Crystal record: CoOsO4 (C2/m)

The starting structure is that of VReO4 (C2/m), with V replaced by Co, and Re replaced by Os.

VASP relaxed the atoms and the lattice in PBE+U, with PBE PAW potentials (O, Co, Os), a 520 eV cutoff, Gaussian smearing of 0.05 eV, U = 3.32 eV on Co d and 5×5×5 k-points along the computed cell's own vectors. r2SCAN was run once at that geometry, with no U, from the same starting spins. The spins are collinear and spin–orbit coupling is left out, so no moment has an orbital part. An atom's moment is the part within a sphere round it, so the atoms' moments needn't add up to the cell's. In a test, such moments on V to Ni lay typically 0.2 to 0.4 μB from measured ordered moments. In a test, a search of spin orders like the one below ended with antiparallel spins for three in four known antiferromagnets, and with parallel ones for seven in eight ferromagnets.

Computing times, on virtual CPUs of a shared server
Method | k-points | Work | Runs | Total CPU time
PBE+U (VASP) | 5×5×5 | 1 cell of 12 atoms, relaxed | 33 | 12 h
r2SCAN (VASP) | 5×5×5 | 1 cell of 12 atoms, fixed geometry | 1 | 27 min
A total includes any relaxation, mostly from another method's geometry, and further runs for band edges, spin states, other properties or references, whose cells and meshes can differ.

In a metal, r2SCAN tends to overstate moments. The PBE+U formation energy is against the pure elements, each relaxed by the same method but with no U on Co. It includes the fitted corrections of Wang et al. (2021) that the Materials Project uses: −0.687 eV for each O and −1.638 eV for each Co. In a test on known compounds, such values lay typically 0.05 eV per atom from measured enthalpies, and over 0.18 in one case of ten. It doesn't show whether the crystal is stable against other compounds.

Property | Method and value
Net spin moment of the 12-atom cell | PBE+U gives 5.28 μB, r2SCAN gives 4.14 μB
Formation energy | PBE+U gives −1.419 eV/atom
Volume | PBE+U gives 10.82 Å³ per atom

In PBE+U the state given has parallel spins, and no gap or one of under 0.1 eV. Its spins started with sizes of 4 μB on Co and 1 μB on Os. The crystal was first relaxed from a start with parallel spins, and two other patterns of signs were then tried at that geometry. The first state is the one given. The nearest other had antiparallel spins that cancel, and lay 16 meV per atom of Co above it. An order that wasn't tried may lie lower. The same was done from low starting moments on Co, which ended 68 meV per atom higher, with up to 0.2 μB on Co. The relaxation kept the symmetry of the atoms and their starting spins. Any distortions of under 0.02 Å were then averaged out. r2SCAN reached another spin state than PBE+U did.

The crystal is monoclinic (C2/m). Its 12-atom cell in fractional coordinates:
a, b, c = 5.523, 5.523, 4.809 Å; α, β, γ = 93.53°, 93.53°, 62.51°
O 0.8852 0.8852 0.7006
O 0.4094 0.4094 0.6723
O 0.5906 0.5906 0.3277
O 0.1148 0.1148 0.2994
O 0.9033 0.3791 0.7972
O 0.3791 0.9033 0.7972
O 0.0967 0.6209 0.2028
O 0.6209 0.0967 0.2028
Co 0.2678 0.2678 0.9863
Co 0.7322 0.7322 0.0137
Os 0.776 0.224 0.5
Os 0.224 0.776 0.5

Spin moments in μB, in the same order of atoms:
PBE+U: 0.03 0.06 0.06 0.03 0.02 0.02 0.02 0.02 2.63 2.63 −0.12 −0.12
r2SCAN: −0.01 0.04 0.04 −0.01 0.03 0.03 0.03 0.03 2.60 2.60 −0.61 −0.61